Relaxed structures: Pb3CdSn2S6

In Pb3CdSn2S6, every Cd atom was replaced by Zn or Hg. Each began in the structure of Pb3CdSn2S6, and the atoms and the lattice relaxed within its symmetry.

Pb3CdSn2S6 (C2/m), relaxed in PBEsol:
{"group": "C2/m", "cell": {"a": 17.797, "b": 4.1, "c": 8.195, "beta": 103.59}, "sites": [["Cd", "2c", 0, 0, 0.5], ["Pb", "2a", 0, 0, 0], ["Pb", "4i", 0.1645, 0.5, 0.8314], ["S", "4i", 0.0066, 0.5, 0.266], ["S", "4i", 0.1512, 0, 0.5738], ["S", "4i", 0.1671, 0, 0.0928], ["Sn", "4i", 0.1625, 0.5, 0.3392]]}

Pb3ZnSn2S6 (C2/m), unstable to distortion according to a learned potential, relaxed in PBEsol:
{"group": "C2/m", "cell": {"a": 17.84, "b": 4.086, "c": 8.155, "beta": 108.21}, "sites": [["Pb", "2a", 0, 0, 0], ["Pb", "4i", 0.1601, 0.5, 0.8457], ["S", "4i", 0.0115, 0.5, 0.27], ["S", "4i", 0.1343, 0, 0.5964], ["S", "4i", 0.1714, 0, 0.134], ["Sn", "4i", 0.1668, 0.5, 0.3669], ["Zn", "2c", 0, 0, 0.5]]}

Pb3HgSn2S6 (C2/m), relaxed in PBEsol:
{"group": "C2/m", "cell": {"a": 17.774, "b": 4.16, "c": 8.301, "beta": 105.88}, "sites": [["Hg", "2c", 0, 0, 0.5], ["Pb", "2a", 0, 0, 0], ["Pb", "4i", 0.1613, 0.5, 0.8331], ["S", "4i", 0.0111, 0.5, 0.2509], ["S", "4i", 0.1448, 0, 0.5791], ["S", "4i", 0.171, 0, 0.104], ["Sn", "4i", 0.1635, 0.5, 0.34]]}

Pb3ZnSn2S6 (C2/m), held on the lattice of Pb3CdSn2S6, relaxed in PBEsol:
{"group": "C2/m", "cell": {"a": 17.797, "b": 4.1, "c": 8.195, "beta": 103.59}, "sites": [["Pb", "2a", 0, 0, 0], ["Pb", "4i", 0.1628, 0.5, 0.837], ["S", "4i", 0.0079, 0.5, 0.2672], ["S", "4i", 0.1331, 0, 0.5711], ["S", "4i", 0.1677, 0, 0.0984], ["Sn", "4i", 0.1585, 0.5, 0.3492], ["Zn", "2c", 0, 0, 0.5]]}
